Computed properties of MgZnScAl3O8 (R3m)

This crystal was built from MgZnAl4O8 (F-43m; itself made from ZnAl2O4 by substitution) by replacing 25% of the Al by Sc in an ordered pattern.

Structure relaxed by PBEsol in the program VASP. Relaxed separately: the machine-learned potential SevenNet-l3i5.

Computing times, on virtual CPUs of a shared server
Method | k-points | One run
PBEsol (VASP) | 6×6×6 | 3.2 min on 1 CPU
SevenNet-l3i5 | n/a | 1.1 s on 1 CPU
One run is the wall time to compute the 14-atom cell from scratch, at fixed geometry with those k-points, plus any analysis of its bands, orbitals and charges, which differs between methods.

data_MgZnScAl3O8
_symmetry_space_group_name_H-M 'R3m'
_symmetry_Int_Tables_number 160
_cell_length_a 5.784
_cell_length_b 5.784
_cell_length_c 14.608
_cell_angle_alpha 90
_cell_angle_beta 90
_cell_angle_gamma 120
loop_
_atom_site_label
_atom_site_fract_x
_atom_site_fract_y
_atom_site_fract_z
O1 0.3604 0.1802 0.3034
O2 0.5134 0.0268 0.1136
O3 0 0 0.6373
O4 0 0 0.1123
Mg1 0 0 0.4984
Sc1 0 0 0.8746
Al1 0.3356 0.1678 0.0418
Zn1 0 0 0.2508

Mg has 4 O at 1.95 to 2.03 Å; Sc has 6 O at 2.06 to 2.07 Å; Al has 6 O at 1.91 to 1.97 Å.

Band gap (eV): PBEsol gives 3.95
Formation energy (eV/atom): PBEsol gives −2.952, SevenNet-l3i5 gives −2.843
Volume per atom (Å³): PBEsol gives 10.08, SevenNet-l3i5 gives 10.37
Bulk modulus (GPa): SevenNet-l3i5 gives 174
Harmonic-mean electron mass (m_e): PBEsol gives 0.378

In PBEsol the valence edge is mainly O p.

At 0 K, SevenNet-l3i5 finds no imaginary vibration at the zone centre. Its PBEsol energy of mixing from MgZnAl4O8 and MgZnSc4O8 in the F-43m structure is +35 meV/atom.